Relaxed structures: Cu5NiSn2

In Cu5NiSn2, every Cu atom was replaced by Ag or In. Each began in the structure of Cu5NiSn2, and the atoms and the lattice relaxed within its symmetry.

Cu5NiSn2 (R3m), unstable to distortion according to a learned potential, relaxed in PBEsol:
{"group": "R3m", "cell": {"a": 4.249, "c": 20.819}, "sites": [["Cu", "3a", 0, 0, 0.1261], ["Cu", "3a", 0, 0, 0.2504], ["Cu", "3a", 0, 0, 0.6242], ["Cu", "3a", 0, 0, 0.7495], ["Cu", "3a", 0, 0, 0.8764], ["Ni", "3a", 0, 0, 0.3735], ["Sn", "3a", 0, 0, 0.0025], ["Sn", "3a", 0, 0, 0.4975]]}

Ag5NiSn2 (R3m), held on the lattice of Cu5NiSn2, relaxed in r2SCAN:
{"group": "R3m", "cell": {"a": 4.267, "c": 20.907}, "sites": [["Ag", "3a", 0, 0, 0.1276], ["Ag", "3a", 0, 0, 0.2539], ["Ag", "3a", 0, 0, 0.6228], ["Ag", "3a", 0, 0, 0.7468], ["Ag", "3a", 0, 0, 0.8759], ["Ni", "3a", 0, 0, 0.3741], ["Sn", "3a", 0, 0, 0.005], ["Sn", "3a", 0, 0, 0.4939]]}

Ag5NiSn2 (R3m), held on the lattice of Cu5NiSn2, relaxed in PBEsol:
{"group": "R3m", "cell": {"a": 4.249, "c": 20.819}, "sites": [["Ag", "3a", 0, 0, 0.1241], ["Ag", "3a", 0, 0, 0.2531], ["Ag", "3a", 0, 0, 0.3771], ["Ag", "3a", 0, 0, 0.7462], ["Ag", "3a", 0, 0, 0.8725], ["Ni", "3a", 0, 0, 0.6259], ["Sn", "3a", 0, 0, 0.5058], ["Sn", "3a", 0, 0, 0.9952]]}
